Relaxed structures: AgF

Biaxial strain was applied to AgF in the (001) plane. Positive strain is tensile. The atoms and the rest of the lattice relaxed, so that the only stress is the imposed one.

AgF (Fm-3m), unstable to distortion according to a learned potential, relaxed in PBE (ABINIT):
{"group": "Fm-3m", "cell": {"a": 5.019}, "sites": [["Ag", "4a", 0, 0, 0], ["F", "4b", 0, 0, 0.5]]}

AgF (Fm-3m), +0.75% biaxial strain in the (001) plane, relaxed in PBE (ABINIT):
{"group": "I4/mmm", "cell": {"a": 3.576, "c": 4.961}, "sites": [["Ag", "2a", 0, 0, 0], ["F", "2b", 0, 0, 0.5]]}

AgF (Fm-3m), +1.5% biaxial strain in the (001) plane, relaxed in PBE (ABINIT):
{"group": "I4/mmm", "cell": {"a": 3.602, "c": 4.911}, "sites": [["Ag", "2a", 0, 0, 0], ["F", "2b", 0, 0, 0.5]]}

AgF (Fm-3m), +2.25% biaxial strain in the (001) plane, relaxed in PBE (ABINIT):
{"group": "I4/mmm", "cell": {"a": 3.629, "c": 4.865}, "sites": [["Ag", "2a", 0, 0, 0], ["F", "2b", 0, 0, 0.5]]}

AgF (Fm-3m), +2.25% biaxial strain in the (001) plane, other dimensions held, relaxed in PBE (ABINIT):
{"group": "I4/mmm", "cell": {"a": 3.629, "c": 5.019}, "sites": [["Ag", "2a", 0, 0, 0], ["F", "2b", 0, 0, 0.5]]}
